Computed properties of MoNbAlC (P63mc)

This crystal was modelled from TiNbAlC (P63mc; itself made from Nb2AlC by substitution) by replacing Ti by Mo.

How was it computed?
PBEsol: plane-wave DFT, gave the structure
PET-OMAD-S: machine-learned potential, relaxed for itself

Computing times, on virtual CPUs of a shared Intel Xeon (Granite Rapids) server
Method | k-points | One run
PBEsol | 14×14×3 | 44 s on 1 CPU
PET-OMAD-S | n/a | under 1 s on 1 CPU
One run is the wall time to compute the 8-atom cell from scratch, at fixed geometry with those k-points, plus any analysis of its bands, orbitals and charges, which differs between methods.

The formation energy's elemental references include diamond-cubic C. The resistivity is only the part that phonons cause in a perfect, ordered crystal, by the Boltzmann equation with harmonic phonons and no thermal expansion. In tests, half of 39 compounds measured 1.2 to 2 times PBEsol's, in part from their defects. A third measured more, carbides often several times as much, and a few somewhat less. The mean over directions is the inverse of the mean conductivity, and is near a polycrystal's value.

What does the calculation predict?
Formation energy (eV/atom): PBEsol gives −0.408, PET-OMAD-S gives −0.398
Volume per atom (Å³): PBEsol gives 13.67, PET-OMAD-S gives 13.68
Resistivity from phonons at 300 K (mean over directions), in μΩ cm: PBEsol gives 17.3
Bulk modulus (GPa): PBEsol gives 195, PET-OMAD-S gives 172

It has no band gap in PBEsol, and the states at the Fermi level are mainly Mo d and Nb d.

What is known of its stability?
At 0 K, PBEsol finds no imaginary vibration in a supercell of 144 atoms.

Where are the atoms?
The crystal is hexagonal (P63mc). Its primitive cell in extended XYZ format, in Å:
8
Lattice="3.0536 0 0 -1.5268 2.6445 0 0 0 13.5472" pbc="T T T"
C 0 0 0.056
C 0 0 6.83
Al 0 1.763 10.104
Al 1.527 0.881 3.33
Mo 0 1.763 1.199
Mo 1.527 0.881 7.972
Nb 1.527 0.881 12.349
Nb 0 1.763 5.575